Relaxed structures: Hf2NiAl3

In Hf2NiAl3, one Hf atom in 12 was replaced by Zr or Mo. All runs used one cell of 36 atoms, in which the atoms and the lattice relaxed.

Hf2NiAl3 (P63/mmc), relaxed in r2SCAN+rVV10:
{"group": "P6_3/mmc", "cell": {"a": 5.208, "c": 8.148}, "sites": [["Al", "6h", 0.1668, 0.3335, 0.75], ["Hf", "4f", "1/3", "2/3", 0.0655], ["Ni", "2a", 0, 0, 0]]}

Hf2NiAl3 (P63/mmc), relaxed in HSE06:
{"group": "P6_3/mmc", "cell": {"a": 5.236, "c": 8.18}, "sites": [["Al", "6h", 0.1667, 0.3333, 0.25], ["Hf", "4f", "1/3", "2/3", 0.5661], ["Ni", "2a", 0, 0, 0]]}

Zr substituting for Hf in Hf2NiAl3 (P63/mmc), 1 in 12, relaxed in r2SCAN:
{"group": "R3", "cell": {"a": 9.052, "c": 24.504}, "sites": [["Al", "9b", 0.0001, 0.8335, 0.2499], ["Al", "9b", 0.0005, 0.5003, 0.0834], ["Al", "9b", 0.1664, 0.3334, 0.0835], ["Al", "9b", 0.1666, 0.1665, 0.9165], ["Al", "9b", 0.1666, 0.6667, 0.25], ["Al", "9b", 0.1669, 0.833, 0.75], ["Hf", "3a", 0, 0, 0.0217], ["Hf", "3a", 0, 0, 0.1449], ["Hf", "3a", 0, 0, 0.355], ["Hf", "3a", 0, 0, 0.4781], ["Hf", "3a", 0, 0, 0.8114], ["Hf", "9b", 0, 0.3339, 0.6448], ["Hf", "9b", 0.0002, 0.3334, 0.5218], ["Ni", "9b", 0.0001, 0.6638, 0.6666], ["Ni", "9b", 0.0002, 0.6663, 0.8334], ["Zr", "3a", 0, 0, 0.6889]]}

Zr substituting for Hf in Hf2NiAl3 (P63/mmc), 1 in 12, relaxed in PBEsol:
{"group": "R3", "cell": {"a": 9.035, "c": 24.274}, "sites": [["Al", "9b", 0, 0.8334, 0.0832], ["Al", "9b", 0, 0.4995, 0.9165], ["Al", "9b", 0.0001, 0.8336, 0.7502], ["Al", "9b", 0.0005, 0.5001, 0.25], ["Al", "9b", 0.1665, 0.1664, 0.4168], ["Al", "9b", 0.1668, 0.3338, 0.9167], ["Hf", "3a", 0, 0, 0.1887], ["Hf", "3a", 0, 0, 0.3115], ["Hf", "3a", 0, 0, 0.5219], ["Hf", "3a", 0, 0, 0.6448], ["Hf", "3a", 0, 0, 0.8555], ["Hf", "9b", 0, 0.3335, 0.478], ["Hf", "9b", 0.0005, 0.3334, 0.3553], ["Ni", "9b", 0.0005, 0.6671, 0.1666], ["Ni", "9b", 0.0026, 0.6693, 0.3334], ["Zr", "3a", 0, 0, 0.9776]]}

Zr substituting for Hf in Hf2NiAl3 (P63/mmc), 1 in 12, relaxed in r2SCAN+rVV10:
{"group": "R3", "cell": {"a": 9.029, "c": 24.457}, "sites": [["Al", "9b", 0, 0.8333, 0.0833], ["Al", "9b", 0, 0.4997, 0.9165], ["Al", "9b", 0.0001, 0.8335, 0.7502], ["Al", "9b", 0.0005, 0.5003, 0.25], ["Al", "9b", 0.1666, 0.1665, 0.4168], ["Al", "9b", 0.1669, 0.833, 0.9166], ["Hf", "3a", 0, 0, 0.1886], ["Hf", "3a", 0, 0, 0.3116], ["Hf", "3a", 0, 0, 0.5218], ["Hf", "3a", 0, 0, 0.645], ["Hf", "3a", 0, 0, 0.8553], ["Hf", "9b", 0.0001, 0.3335, 0.4782], ["Hf", "9b", 0.0005, 0.3334, 0.3552], ["Ni", "9b", 0.0006, 0.6671, 0.1666], ["Ni", "9b", 0.003, 0.6696, 0.3334], ["Zr", "3a", 0, 0, 0.9778]]}

Zr substituting for Hf in Hf2NiAl3 (P63/mmc), 1 in 12, relaxed in HSE06:
{"group": "R3", "cell": {"a": 9.075, "c": 24.547}, "sites": [["Al", "9b", 0, 0.8333, 0.7497], ["Al", "9b", 0, 0.4998, 0.5831], ["Al", "9b", 0.0001, 0.8334, 0.4169], ["Al", "9b", 0.0002, 0.5002, 0.9167], ["Al", "9b", 0.1666, 0.8331, 0.5833], ["Al", "9b", 0.1667, 0.1666, 0.0835], ["Hf", "3a", 0, 0, 0.1887], ["Hf", "3a", 0, 0, 0.3115], ["Hf", "3a", 0, 0, 0.5222], ["Hf", "3a", 0, 0, 0.8554], ["Hf", "3a", 0, 0, 0.9782], ["Hf", "9b", 0.0002, 0.3334, 0.478], ["Hf", "9b", 0.0003, 0.3333, 0.022], ["Ni", "9b", 0.0006, 0.6672, 0.8332], ["Ni", "9b", 0.0032, 0.6698, 0.0001], ["Zr", "3a", 0, 0, 0.6442]]}

Mo substituting for Hf in Hf2NiAl3 (P63/mmc), 1 in 12, relaxed in r2SCAN:
{"group": "R3", "cell": {"a": 9.013, "c": 24.334}, "sites": [["Al", "9b", 0.0002, 0.8332, 0.5825], ["Al", "9b", 0.0003, 0.8344, 0.9196], ["Al", "9b", 0.0031, 0.5019, 0.7488], ["Al", "9b", 0.1659, 0.3337, 0.417], ["Al", "9b", 0.1667, 0.667, 0.9161], ["Al", "9b", 0.1681, 0.3363, 0.7491], ["Hf", "3a", 0, 0, 0.142], ["Hf", "3a", 0, 0, 0.3544], ["Hf", "3a", 0, 0, 0.4782], ["Hf", "3a", 0, 0, 0.6875], ["Hf", "3a", 0, 0, 0.8131], ["Hf", "9b", 0.0005, 0.3318, 0.8553], ["Hf", "9b", 0.0062, 0.3394, 0.6457], ["Mo", "3a", 0, 0, 0.0246], ["Ni", "9b", 0, 0.6658, 0.4993], ["Ni", "9b", 0.0068, 0.672, 0.3334]]}

Mo substituting for Hf in Hf2NiAl3 (P63/mmc), 1 in 12, relaxed in PBEsol:
{"group": "R3", "cell": {"a": 8.994, "c": 24.133}, "sites": [["Al", "9b", 0.0004, 0.4992, 0.583], ["Al", "9b", 0.0004, 0.8336, 0.4173], ["Al", "9b", 0.0032, 0.5014, 0.2509], ["Al", "9b", 0.1656, 0.1653, 0.7469], ["Al", "9b", 0.1667, 0.6668, 0.7509], ["Al", "9b", 0.1683, 0.8315, 0.2512], ["Hf", "3a", 0, 0, 0.1888], ["Hf", "3a", 0, 0, 0.3122], ["Hf", "3a", 0, 0, 0.5248], ["Hf", "3a", 0, 0, 0.8536], ["Hf", "3a", 0, 0, 0.979], ["Hf", "9b", 0.0002, 0.3284, 0.6879], ["Hf", "9b", 0.0019, 0.3351, 0.478], ["Mo", "3a", 0, 0, 0.642], ["Ni", "9b", 0.001, 0.6675, 0.5006], ["Ni", "9b", 0.0013, 0.6619, 0.6666]]}

Mo substituting for Hf in Hf2NiAl3 (P63/mmc), 1 in 12, relaxed in r2SCAN+rVV10:
{"group": "R3", "cell": {"a": 8.99, "c": 24.288}, "sites": [["Al", "9b", 0.0002, 0.8332, 0.5824], ["Al", "9b", 0.0003, 0.8345, 0.9196], ["Al", "9b", 0.0031, 0.5019, 0.7488], ["Al", "9b", 0.1659, 0.3337, 0.417], ["Al", "9b", 0.1668, 0.667, 0.9161], ["Al", "9b", 0.1681, 0.3363, 0.7491], ["Hf", "3a", 0, 0, 0.1421], ["Hf", "3a", 0, 0, 0.3544], ["Hf", "3a", 0, 0, 0.4781], ["Hf", "3a", 0, 0, 0.6874], ["Hf", "3a", 0, 0, 0.8131], ["Hf", "9b", 0.0005, 0.3318, 0.8553], ["Hf", "9b", 0.006, 0.3392, 0.6457], ["Mo", "3a", 0, 0, 0.0246], ["Ni", "9b", 0.0001, 0.6657, 0.4993], ["Ni", "9b", 0.0069, 0.672, 0.3334]]}

Mo substituting for Hf in Hf2NiAl3 (P63/mmc), 1 in 12, relaxed in HSE06:
{"group": "R3", "cell": {"a": 9.035, "c": 24.365}, "sites": [["Al", "9b", 0.0003, 0.8344, 0.92], ["Al", "9b", 0.0005, 0.8332, 0.582], ["Al", "9b", 0.0035, 0.5021, 0.7486], ["Al", "9b", 0.1661, 0.3338, 0.4173], ["Al", "9b", 0.1667, 0.6672, 0.9161], ["Al", "9b", 0.1682, 0.3366, 0.7491], ["Hf", "3a", 0, 0, 0.1416], ["Hf", "3a", 0, 0, 0.3543], ["Hf", "3a", 0, 0, 0.4779], ["Hf", "3a", 0, 0, 0.6871], ["Hf", "3a", 0, 0, 0.813], ["Hf", "9b", 0.0006, 0.3317, 0.8557], ["Hf", "9b", 0.0077, 0.3407, 0.6458], ["Mo", "3a", 0, 0, 0.0248], ["Ni", "9b", 0.0017, 0.6672, 0.8325], ["Ni", "9b", 0.0083, 0.6723, 0.3335]]}
